Relaxed structures: Hf2ZrNbS8

In Hf2ZrNbS8, one S atom in 32 (site 1 of 8) was replaced by Cl or Br. All runs used one cell of 48 atoms, in which the atoms and the lattice relaxed.

Hf2ZrNbS8 (P3m1), relaxed in r2SCAN+D3(BJ)-ATM:
{"group": "P3m1", "cell": {"a": 3.584, "c": 23.618}, "sites": [["Hf", "1a", 0, 0, 0.2481], ["Hf", "1a", 0, 0, 0.5001], ["Nb", "1a", 0, 0, 0.9999], ["S", "1b", "1/3", "2/3", 0.1864], ["S", "1b", "1/3", "2/3", 0.4384], ["S", "1b", "1/3", "2/3", 0.6892], ["S", "1b", "1/3", "2/3", 0.9392], ["S", "1c", "2/3", "1/3", 0.0606], ["S", "1c", "2/3", "1/3", 0.3098], ["S", "1c", "2/3", "1/3", 0.5618], ["S", "1c", "2/3", "1/3", 0.8147], ["Zr", "1a", 0, 0, 0.7519]]}

Cl substituting for S (site 1 of 8) in Hf2ZrNbS8 (P3m1), 1 in 32, relaxed in r2SCAN+D3(BJ):
{"group": "P3m1", "cell": {"a": 7.146, "c": 23.473}, "sites": [["Cl", "1a", 0, 0, 0.8168], ["Hf", "1b", "1/3", "2/3", 0.4997], ["Hf", "1b", "1/3", "2/3", 0.752], ["Hf", "3d", 0.3333, 0.1666, 0.4997], ["Hf", "3d", 0.3432, 0.1716, 0.7502], ["Nb", "1b", "1/3", "2/3", 0.0004], ["Nb", "3d", 0.3338, 0.1669, 0.0006], ["S", "1a", 0, 0, 0.0617], ["S", "1a", 0, 0, 0.3115], ["S", "1a", 0, 0, 0.5621], ["S", "1c", "2/3", "1/3", 0.1849], ["S", "1c", "2/3", "1/3", 0.4377], ["S", "1c", "2/3", "1/3", 0.6868], ["S", "1c", "2/3", "1/3", 0.9392], ["S", "3d", 0.0001, 0.5001, 0.5622], ["S", "3d", 0.0001, 0.5001, 0.0617], ["S", "3d", 0.1651, 0.3301, 0.6901], ["S", "3d", 0.1667, 0.3333, 0.1849], ["S", "3d", 0.1667, 0.3334, 0.4376], ["S", "3d", 0.1667, 0.3334, 0.9391], ["S", "3d", 0.5, 0, 0.3115], ["S", "3d", 0.5012, 0.0023, 0.814], ["Zr", "1b", "1/3", "2/3", 0.2481], ["Zr", "3d", "1/3", "1/6", 0.2481]]}

Cl substituting for S (site 1 of 8) in Hf2ZrNbS8 (P3m1), 1 in 32, relaxed in rVV10:
{"group": "P3m1", "cell": {"a": 7.224, "c": 23.452}, "sites": [["Cl", "1a", 0, 0, 0.8176], ["Hf", "1b", "1/3", "2/3", 0.4998], ["Hf", "1b", "1/3", "2/3", 0.7518], ["Hf", "3d", 0.3332, 0.1666, 0.4998], ["Hf", "3d", 0.3435, 0.1718, 0.7498], ["Nb", "1b", "1/3", "2/3", 0.0002], ["Nb", "3d", 0.3339, 0.167, 0.0005], ["S", "1a", 0, 0, 0.0625], ["S", "1a", 0, 0, 0.3125], ["S", "1a", 0, 0, 0.5631], ["S", "1c", "2/3", "1/3", 0.1844], ["S", "1c", "2/3", "1/3", 0.4369], ["S", "1c", "2/3", "1/3", 0.6855], ["S", "1c", "2/3", "1/3", 0.938], ["S", "3d", 0.0001, 0.5, 0.0626], ["S", "3d", 0.0002, 0.5001, 0.5632], ["S", "3d", 0.1651, 0.3301, 0.689], ["S", "3d", 0.1667, 0.3333, 0.1844], ["S", "3d", 0.1667, 0.3334, 0.4369], ["S", "3d", 0.1668, 0.3335, 0.938], ["S", "3d", 0.5, 0, 0.3125], ["S", "3d", 0.5012, 0.0024, 0.8146], ["Zr", "1b", "1/3", "2/3", 0.2484], ["Zr", "3d", 0.3333, 0.1667, 0.2484]]}

Cl substituting for S (site 1 of 8) in Hf2ZrNbS8 (P3m1), 1 in 32, relaxed in r2SCAN+D3(BJ)-ATM:
{"group": "P3m1", "cell": {"a": 7.156, "c": 23.649}, "sites": [["Cl", "1a", 0, 0, 0.8162], ["Hf", "1b", "1/3", "2/3", 0.4997], ["Hf", "1b", "1/3", "2/3", 0.7518], ["Hf", "3d", 0.3333, 0.1666, 0.4997], ["Hf", "3d", 0.3433, 0.1717, 0.75], ["Nb", "1b", "1/3", "2/3", 0.0004], ["Nb", "3d", 0.3338, 0.1669, 0.0007], ["S", "1a", 0, 0, 0.0612], ["S", "1a", 0, 0, 0.3111], ["S", "1a", 0, 0, 0.5616], ["S", "1c", "2/3", "1/3", 0.1855], ["S", "1c", "2/3", "1/3", 0.4382], ["S", "1c", "2/3", "1/3", 0.6871], ["S", "1c", "2/3", "1/3", 0.9397], ["S", "3d", 0.0001, 0.5, 0.5617], ["S", "3d", 0.0001, 0.5001, 0.0613], ["S", "3d", 0.1651, 0.3301, 0.6905], ["S", "3d", 0.1667, 0.3333, 0.1855], ["S", "3d", 0.1667, 0.3334, 0.4381], ["S", "3d", 0.1667, 0.3334, 0.9396], ["S", "3d", 0.5, 0, 0.3111], ["S", "3d", 0.5012, 0.0023, 0.8133], ["Zr", "1b", "1/3", "2/3", 0.2482], ["Zr", "3d", 0.3333, 0.1667, 0.2482]]}

Br substituting for S (site 1 of 8) in Hf2ZrNbS8 (P3m1), 1 in 32, relaxed in r2SCAN+D3(BJ):
{"group": "P3m1", "cell": {"a": 7.154, "c": 23.55}, "sites": [["Br", "1a", 0, 0, 0.8225], ["Hf", "1b", "1/3", "2/3", 0.499], ["Hf", "1b", "1/3", "2/3", 0.7506], ["Hf", "3d", 0.3332, 0.1666, 0.4991], ["Hf", "3d", 0.3443, 0.1721, 0.7483], ["Nb", "1b", "1/3", "2/3", 0.0021], ["Nb", "3d", 0.3341, 0.167, 0.0018], ["S", "1a", 0, 0, 0.0625], ["S", "1a", 0, 0, 0.3116], ["S", "1a", 0, 0, 0.5612], ["S", "1c", "2/3", "1/3", 0.1855], ["S", "1c", "2/3", "1/3", 0.4373], ["S", "1c", "2/3", "1/3", 0.6849], ["S", "1c", "2/3", "1/3", 0.9404], ["S", "3d", 0, 0.5, 0.3116], ["S", "3d", 0.0001, 0.5001, 0.5613], ["S", "3d", 0.1651, 0.3302, 0.6889], ["S", "3d", 0.1666, 0.3333, 0.1855], ["S", "3d", 0.1667, 0.3334, 0.4373], ["S", "3d", 0.1673, 0.3345, 0.9408], ["S", "3d", 0.5002, 0.0004, 0.0628], ["S", "3d", 0.5012, 0.0025, 0.8121], ["Zr", "1b", "1/3", "2/3", 0.2485], ["Zr", "3d", "1/3", "1/6", 0.2485]]}

Br substituting for S (site 1 of 8) in Hf2ZrNbS8 (P3m1), 1 in 32, relaxed in rVV10:
{"group": "P3m1", "cell": {"a": 7.231, "c": 23.532}, "sites": [["Br", "1a", 0, 0, 0.8235], ["Hf", "1b", "1/3", "2/3", 0.4991], ["Hf", "1b", "1/3", "2/3", 0.7505], ["Hf", "3d", 0.3332, 0.1666, 0.4992], ["Hf", "3d", 0.3446, 0.1723, 0.7479], ["Nb", "1b", "1/3", "2/3", 0.002], ["Nb", "3d", 0.3342, 0.1671, 0.0017], ["S", "1a", 0, 0, 0.0633], ["S", "1a", 0, 0, 0.3126], ["S", "1a", 0, 0, 0.5622], ["S", "1c", "2/3", "1/3", 0.185], ["S", "1c", "2/3", "1/3", 0.4366], ["S", "1c", "2/3", "1/3", 0.6836], ["S", "1c", "2/3", "1/3", 0.9393], ["S", "3d", 0, 0.5, 0.3126], ["S", "3d", 0.0002, 0.5001, 0.5622], ["S", "3d", 0.1651, 0.3303, 0.6878], ["S", "3d", 0.1666, 0.3333, 0.185], ["S", "3d", 0.1667, 0.3333, 0.4365], ["S", "3d", 0.1674, 0.3348, 0.9397], ["S", "3d", 0.5003, 0.0005, 0.0637], ["S", "3d", 0.5013, 0.0026, 0.8128], ["Zr", "1b", "1/3", "2/3", 0.2487], ["Zr", "3d", 0.3333, 0.1667, 0.2488]]}

Br substituting for S (site 1 of 8) in Hf2ZrNbS8 (P3m1), 1 in 32, relaxed in r2SCAN+D3(BJ)-ATM:
{"group": "P3m1", "cell": {"a": 7.164, "c": 23.729}, "sites": [["Br", "1a", 0, 0, 0.8219], ["Hf", "1b", "1/3", "2/3", 0.499], ["Hf", "1b", "1/3", "2/3", 0.7504], ["Hf", "3d", 0.3332, 0.1666, 0.4991], ["Hf", "3d", 0.3444, 0.1722, 0.7482], ["Nb", "1b", "1/3", "2/3", 0.0021], ["Nb", "3d", 0.334, 0.167, 0.0019], ["S", "1a", 0, 0, 0.0621], ["S", "1a", 0, 0, 0.3112], ["S", "1a", 0, 0, 0.5607], ["S", "1c", "2/3", "1/3", 0.1861], ["S", "1c", "2/3", "1/3", 0.4378], ["S", "1c", "2/3", "1/3", 0.6853], ["S", "1c", "2/3", "1/3", 0.941], ["S", "3d", 0, 0.5, 0.3112], ["S", "3d", 0.0001, 0.5001, 0.5607], ["S", "3d", 0.165, 0.3301, 0.6893], ["S", "3d", 0.1667, 0.3333, 0.1861], ["S", "3d", 0.1667, 0.3334, 0.4378], ["S", "3d", 0.1672, 0.3344, 0.9413], ["S", "3d", 0.5002, 0.0004, 0.0624], ["S", "3d", 0.5012, 0.0025, 0.8114], ["Zr", "1b", "1/3", "2/3", 0.2486], ["Zr", "3d", 0.3333, "1/6", 0.2486]]}
